Relaxed structures: AgBSi

In AgBSi, every Si atom was replaced by Ge, Sn or Pb. Each began in the structure of AgBSi, and the atoms and the lattice relaxed within its symmetry.

AgBSi (P63/mmc), unstable to distortion according to a learned potential, relaxed in LDA (SIESTA):
{"group": "P6_3/mmc", "cell": {"a": 3.42, "c": 7.995}, "sites": [["Ag", "2a", 0, 0, 0], ["B", "2c", "1/3", "2/3", 0.25], ["Si", "2d", "1/3", "2/3", 0.75]]}

AgBGe (P63/mmc), unstable to distortion according to a learned potential, relaxed in LDA (SIESTA):
{"group": "P6_3/mmc", "cell": {"a": 3.506, "c": 8.14}, "sites": [["Ag", "2a", 0, 0, 0], ["B", "2c", "1/3", "2/3", 0.25], ["Ge", "2d", "1/3", "2/3", 0.75]]}

AgBSn (P63/mmc), unstable to distortion according to a learned potential, relaxed in LDA (SIESTA):
{"group": "P6_3/mmc", "cell": {"a": 3.835, "c": 8.061}, "sites": [["Ag", "2a", 0, 0, 0], ["B", "2c", "1/3", "2/3", 0.25], ["Sn", "2d", "1/3", "2/3", 0.75]]}

AgBPb (P63/mmc), unstable to distortion according to a learned potential, relaxed in LDA (SIESTA):
{"group": "P6_3/mmc", "cell": {"a": 3.964, "c": 8.096}, "sites": [["Ag", "2a", 0, 0, 0], ["B", "2c", "1/3", "2/3", 0.25], ["Pb", "2d", "1/3", "2/3", 0.75]]}

AgBGe (P63/mmc), held on the lattice of AgBSi, relaxed in PBEsol (VASP):
{"group": "P6_3/mmc", "cell": {"a": 3.431, "c": 8.092}, "sites": [["Ag", "2a", 0, 0, 0], ["B", "2c", "1/3", "2/3", 0.25], ["Ge", "2d", "1/3", "2/3", 0.75]]}

AgBGe (P63/mmc), held on the lattice of AgBSi, relaxed in LDA (SIESTA):
{"group": "P6_3/mmc", "cell": {"a": 3.42, "c": 7.994}, "sites": [["Ag", "2a", 0, 0, 0], ["B", "2c", "1/3", "2/3", 0.25], ["Ge", "2d", "1/3", "2/3", 0.75]]}
